Relaxed structures: Ag3Cu3Sn2

A uniaxial stress strained Ag3Cu3Sn2 along [001]. Positive strain is tensile. Indices refer to the conventional cell of the ordered crystal (Pm). The atoms and the rest of the lattice relaxed, so that the only stress is the imposed one.

Ag3Cu3Sn2 (Pm), relaxed in r2SCAN (VASP):
{"group": "Pm", "cell": {"a": 4.864, "b": 4.54, "c": 5.988, "beta": 90.16}, "sites": [["Ag", "1a", 0.6794, 0, 0.4931], ["Ag", "1b", 0.3172, 0.5, 0.0064], ["Ag", "1b", 0.831, 0.5, 0.7509], ["Cu", "1a", 0.1569, 0, 0.2523], ["Cu", "1a", 0.1805, 0, 0.749], ["Cu", "1b", 0.8392, 0.5, 0.2475], ["Sn", "1a", 0.6882, 0, 0.0105], ["Sn", "1b", 0.3077, 0.5, 0.4902]]}

Ag3Cu3Sn2 (Pm), relaxed in PBE (SIESTA):
{"group": "Pm", "cell": {"a": 4.952, "b": 4.638, "c": 6.041, "beta": 90.09}, "sites": [["Ag", "1a", 0.6886, 0, 0.5051], ["Ag", "1b", 0.3104, 0.5, 0.9949], ["Ag", "1b", 0.8304, 0.5, 0.2491], ["Cu", "1a", 0.159, 0, 0.7494], ["Cu", "1a", 0.1776, 0, 0.2509], ["Cu", "1b", 0.8382, 0.5, 0.7512], ["Sn", "1a", 0.6818, 0, 0.9903], ["Sn", "1b", 0.3139, 0.5, 0.509]]}

Ag3Cu3Sn2 (Pm), -1% uniaxial strain along [001], relaxed in r2SCAN (VASP):
{"group": "Pm", "cell": {"a": 4.889, "b": 4.553, "c": 5.927, "beta": 90.14}, "sites": [["Ag", "1a", 0.6788, 0, 0.4941], ["Ag", "1b", 0.3178, 0.5, 0.0054], ["Ag", "1b", 0.832, 0.5, 0.7511], ["Cu", "1a", 0.1563, 0, 0.2533], ["Cu", "1a", 0.1792, 0, 0.7481], ["Cu", "1b", 0.8398, 0.5, 0.2472], ["Sn", "1a", 0.6871, 0, 0.0103], ["Sn", "1b", 0.309, 0.5, 0.4904]]}

Ag3Cu3Sn2 (Pm), -1% uniaxial strain along [001], relaxed in PBEsol (VASP):
{"group": "Pm", "cell": {"a": 4.874, "b": 4.533, "c": 5.811, "beta": 90.04}, "sites": [["Ag", "1a", 0.6801, 0, 0.5042], ["Ag", "1b", 0.3176, 0.5, 0.996], ["Ag", "1b", 0.8337, 0.5, 0.2485], ["Cu", "1a", 0.1561, 0, 0.7476], ["Cu", "1a", 0.1758, 0, 0.2525], ["Cu", "1b", 0.8409, 0.5, 0.7521], ["Sn", "1a", 0.6813, 0, 0.9905], ["Sn", "1b", 0.3145, 0.5, 0.5086]]}

Ag3Cu3Sn2 (Pm), -1% uniaxial strain along [001], relaxed in PBE (SIESTA):
{"group": "Pm", "cell": {"a": 4.98, "b": 4.651, "c": 5.98, "beta": 90.14}, "sites": [["Ag", "1a", 0.6878, 0, 0.504], ["Ag", "1b", 0.3113, 0.5, 0.9961], ["Ag", "1b", 0.832, 0.5, 0.2488], ["Cu", "1a", 0.1577, 0, 0.7494], ["Cu", "1a", 0.176, 0, 0.2514], ["Cu", "1b", 0.8396, 0.5, 0.7511], ["Sn", "1a", 0.6798, 0, 0.9903], ["Sn", "1b", 0.3158, 0.5, 0.509]]}

Ag3Cu3Sn2 (Pm), +1% uniaxial strain along [001], relaxed in r2SCAN (VASP):
{"group": "Pm", "cell": {"a": 4.845, "b": 4.523, "c": 6.047, "beta": 90.21}, "sites": [["Ag", "1a", 0.6796, 0, 0.492], ["Ag", "1b", 0.3166, 0.5, 0.0074], ["Ag", "1b", 0.8302, 0.5, 0.7507], ["Cu", "1a", 0.1573, 0, 0.2529], ["Cu", "1a", 0.1812, 0, 0.7491], ["Cu", "1b", 0.8388, 0.5, 0.2472], ["Sn", "1a", 0.6897, 0, 0.0106], ["Sn", "1b", 0.3065, 0.5, 0.4902]]}

Ag3Cu3Sn2 (Pm), +1% uniaxial strain along [001], relaxed in PBEsol (VASP):
{"group": "Pm", "cell": {"a": 4.822, "b": 4.505, "c": 5.929, "beta": 90.08}, "sites": [["Ag", "1a", 0.6809, 0, 0.4937], ["Ag", "1b", 0.3163, 0.5, 0.0061], ["Ag", "1b", 0.8313, 0.5, 0.7512], ["Cu", "1a", 0.1578, 0, 0.2528], ["Cu", "1a", 0.1787, 0, 0.7478], ["Cu", "1b", 0.8389, 0.5, 0.2476], ["Sn", "1a", 0.6846, 0, 0.0099], ["Sn", "1b", 0.3115, 0.5, 0.4909]]}

Ag3Cu3Sn2 (Pm), +1% uniaxial strain along [001], relaxed in PBE (SIESTA):
{"group": "Pm", "cell": {"a": 4.927, "b": 4.624, "c": 6.101, "beta": 90.07}, "sites": [["Ag", "1a", 0.6893, 0, 0.5059], ["Ag", "1b", 0.3093, 0.5, 0.9943], ["Ag", "1b", 0.8288, 0.5, 0.2493], ["Cu", "1a", 0.1603, 0, 0.7494], ["Cu", "1a", 0.1794, 0, 0.2508], ["Cu", "1b", 0.837, 0.5, 0.751], ["Sn", "1a", 0.6838, 0, 0.99], ["Sn", "1b", 0.3122, 0.5, 0.5094]]}

Ag3Cu3Sn2 (Pm), +2% uniaxial strain along [001], relaxed in r2SCAN (VASP):
{"group": "Pm", "cell": {"a": 4.825, "b": 4.507, "c": 6.107, "beta": 90.28}, "sites": [["Ag", "1a", 0.6801, 0, 0.4908], ["Ag", "1b", 0.316, 0.5, 0.0085], ["Ag", "1b", 0.8293, 0.5, 0.7504], ["Cu", "1a", 0.1579, 0, 0.2541], ["Cu", "1a", 0.182, 0, 0.7488], ["Cu", "1b", 0.838, 0.5, 0.2466], ["Sn", "1a", 0.6916, 0, 0.0106], ["Sn", "1b", 0.3051, 0.5, 0.4901]]}

Ag3Cu3Sn2 (Pm), +2% uniaxial strain along [001], relaxed in PBEsol (VASP):
{"group": "Pm", "cell": {"a": 4.801, "b": 4.489, "c": 5.988, "beta": 90.14}, "sites": [["Ag", "1a", 0.6815, 0, 0.4926], ["Ag", "1b", 0.3155, 0.5, 0.007], ["Ag", "1b", 0.8302, 0.5, 0.7509], ["Cu", "1a", 0.1586, 0, 0.2528], ["Cu", "1a", 0.18, 0, 0.7483], ["Cu", "1b", 0.838, 0.5, 0.2476], ["Sn", "1a", 0.6862, 0, 0.01], ["Sn", "1b", 0.3099, 0.5, 0.4908]]}

Ag3Cu3Sn2 (Pm), +2% uniaxial strain along [001], relaxed in PBE (SIESTA):
{"group": "Pm", "cell": {"a": 4.903, "b": 4.611, "c": 6.161, "beta": 90.05}, "sites": [["Ag", "1a", 0.6902, 0, 0.5067], ["Ag", "1b", 0.3083, 0.5, 0.9935], ["Ag", "1b", 0.8273, 0.5, 0.2496], ["Cu", "1a", 0.1618, 0, 0.7498], ["Cu", "1a", 0.1807, 0, 0.2502], ["Cu", "1b", 0.8357, 0.5, 0.7509], ["Sn", "1a", 0.6856, 0, 0.9897], ["Sn", "1b", 0.3104, 0.5, 0.5096]]}

Ag3Cu3Sn2 (Pm), +2% uniaxial strain along [001], other dimensions held, relaxed in r2SCAN (VASP):
{"group": "Pm", "cell": {"a": 4.864, "b": 4.54, "c": 6.107, "beta": 90.15}, "sites": [["Ag", "1a", 0.6792, 0, 0.4916], ["Ag", "1b", 0.3166, 0.5, 0.0078], ["Ag", "1b", 0.8304, 0.5, 0.7508], ["Cu", "1a", 0.1565, 0, 0.2546], ["Cu", "1a", 0.1805, 0, 0.7477], ["Cu", "1b", 0.8399, 0.5, 0.2465], ["Sn", "1a", 0.6912, 0, 0.0109], ["Sn", "1b", 0.3058, 0.5, 0.49]]}

Ag3Cu3Sn2 (Pm), +2% uniaxial strain along [001], other dimensions held, relaxed in PBEsol (VASP):
{"group": "Pm", "cell": {"a": 4.846, "b": 4.52, "c": 5.988, "beta": 90.01}, "sites": [["Ag", "1a", 0.6812, 0, 0.5065], ["Ag", "1b", 0.3158, 0.5, 0.9939], ["Ag", "1b", 0.8315, 0.5, 0.2486], ["Cu", "1a", 0.1568, 0, 0.7472], ["Cu", "1a", 0.1785, 0, 0.2525], ["Cu", "1b", 0.84, 0.5, 0.7523], ["Sn", "1a", 0.685, 0, 0.9895], ["Sn", "1b", 0.3111, 0.5, 0.5094]]}

Ag3Cu3Sn2 (Pm), +2% uniaxial strain along [001], other dimensions held, relaxed in PBE (SIESTA):
{"group": "Pm", "cell": {"a": 4.953, "b": 4.637, "c": 6.161, "beta": 90.08}, "sites": [["Ag", "1a", 0.6899, 0, 0.5062], ["Ag", "1b", 0.3089, 0.5, 0.9942], ["Ag", "1b", 0.8289, 0.5, 0.2493], ["Cu", "1a", 0.1597, 0, 0.7496], ["Cu", "1a", 0.1787, 0, 0.2502], ["Cu", "1b", 0.838, 0.5, 0.7513], ["Sn", "1a", 0.684, 0, 0.9895], ["Sn", "1b", 0.3118, 0.5, 0.5098]]}
